Relaxed structures: RhIrO4

One point defect at a time was put into RhIrO4: O vacancy (next to 2 Ir and 1 Rh); N interstitial. The perfect cell has 24 atoms. Its lattice was held, and the atoms relaxed.

RhIrO4 (Cmmm), relaxed in PBE (VASP):
{"group": "Cmmm", "cell": {"a": 6.388, "b": 6.445, "c": 3.152}, "sites": [["Ir", "2c", 0, 0.5, 0.5], ["O", "4h", 0.1945, 0, 0.5], ["O", "4i", 0, 0.3093, 0], ["Rh", "2a", 0, 0, 0]]}

RhIrO4 (Cmmm), relaxed in LDA (SIESTA):
{"group": "Cmmm", "cell": {"a": 6.243, "b": 6.288, "c": 3.107}, "sites": [["Ir", "2c", 0, 0.5, 0.5], ["O", "4h", 0.1941, 0, 0.5], ["O", "4i", 0, 0.3098, 0], ["Rh", "2a", 0, 0, 0]]}

A neutral O vacancy (next to 2 Ir and 1 Rh) in RhIrO4 (Cmmm), 24-atom cell, relaxed in PBE (VASP):
{"group": "Imm2", "cell": {"a": 6.388, "b": 12.606, "c": 6.445}, "sites": [["Ir", "4d", 0, 0.126, 0.5007], ["Ir", "4d", 0, 0.3808, 0.5051], ["O", "2a", 0, 0, 0.3112], ["O", "2a", 0, 0, 0.6909], ["O", "2b", 0, 0.5, 0.314], ["O", "4d", 0, 0.2504, 0.3109], ["O", "4d", 0, 0.2515, 0.692], ["O", "8e", 0.1946, 0.3752, 0.9915], ["O", "8e", 0.1959, 0.123, 0.0074], ["Rh", "2a", 0, 0, 0.0041], ["Rh", "2b", 0, 0.5, 0.9739], ["Rh", "4d", 0, 0.2497, 0.001]]}

A neutral O vacancy (next to 2 Ir and 1 Rh) in RhIrO4 (Cmmm), 24-atom cell, relaxed in LDA (SIESTA):
{"group": "Imm2", "cell": {"a": 6.243, "b": 12.427, "c": 6.288}, "sites": [["Ir", "4d", 0, 0.1261, 0.501], ["Ir", "4d", 0, 0.3811, 0.5052], ["O", "2a", 0, 0, 0.312], ["O", "2a", 0, 0, 0.6906], ["O", "2b", 0, 0.5, 0.3114], ["O", "4d", 0, 0.2508, 0.312], ["O", "4d", 0, 0.2516, 0.6919], ["O", "8e", 0.1942, 0.3751, 0.9912], ["O", "8e", 0.1953, 0.1231, 0.0078], ["Rh", "2a", 0, 0, 0.0037], ["Rh", "2b", 0, 0.5, 0.9719], ["Rh", "4d", 0, 0.2498, 0.0016]]}

A neutral N interstitial in RhIrO4 (Cmmm), 24-atom cell, relaxed in PBE (VASP):
25
Lattice="6.3885 0 0 0 -6.4448 0 -3.1942 3.2224 -6.3031" pbc="T T T"
Rh -0.012 0.014 -6.296
O 3.076 1.3 -6.299
N -2.1 -3.197 -4.727
Ir 0.057 -3.213 -4.727
O 1.923 -2.951 -4.727
O -1.267 -0.16 -4.727
O 1.217 0.009 -4.727
Ir 3.155 0.046 -4.727
O -1.53 2.081 -4.727
Rh -0.012 0.014 -3.158
O 3.076 1.3 -3.156
O 0.224 -4.422 -3.1
Rh 3.136 -3.112 -3.129
O -0.031 -1.974 -3.135
O 3.162 -1.156 -3.147
O 5.103 0.094 -1.657
Ir -0.02 -3.166 -1.557
O 4.421 -3.219 -1.598
O 1.226 0.003 -1.553
Ir 3.174 0.057 -1.594
O 1.909 -3.129 -1.494
O 3.419 -1.2 -0.052
Rh 6.33 -6.335 -0.023
O 3.164 -5.197 -0.017
O 6.356 -4.378 -0.005

A neutral N interstitial in RhIrO4 (Cmmm), 24-atom cell, relaxed in LDA (SIESTA):
25
Lattice="6.2427 0 0 0 -6.2881 0 -3.1214 3.144 -6.2134" pbc="T T T"
Rh -0.011 0.014 -6.206
O 2.997 1.272 -6.211
N -2.041 -3.115 -4.66
Ir 0.051 -3.136 -4.66
O 1.879 -2.858 -4.66
O -1.235 -0.186 -4.66
O 1.187 0.009 -4.66
Ir 3.084 0.05 -4.66
O -1.49 1.99 -4.66
O 0.23 -4.311 -3.056
Rh 3.063 -3.034 -3.085
O -0.04 -1.93 -3.092
O 3.095 -1.119 -3.102
Rh -0.011 0.014 -3.114
O 2.997 1.272 -3.109
O 4.315 -3.147 -1.575
Ir 3.1 0.058 -1.571
O 4.99 0.101 -1.63
Ir -0.022 -3.086 -1.536
O 1.869 -3.043 -1.477
O 1.194 -0.003 -1.532
O 3.352 -1.167 -0.051
Rh 6.184 -6.179 -0.022
O 3.081 -5.074 -0.014
O 6.217 -4.263 -0.005
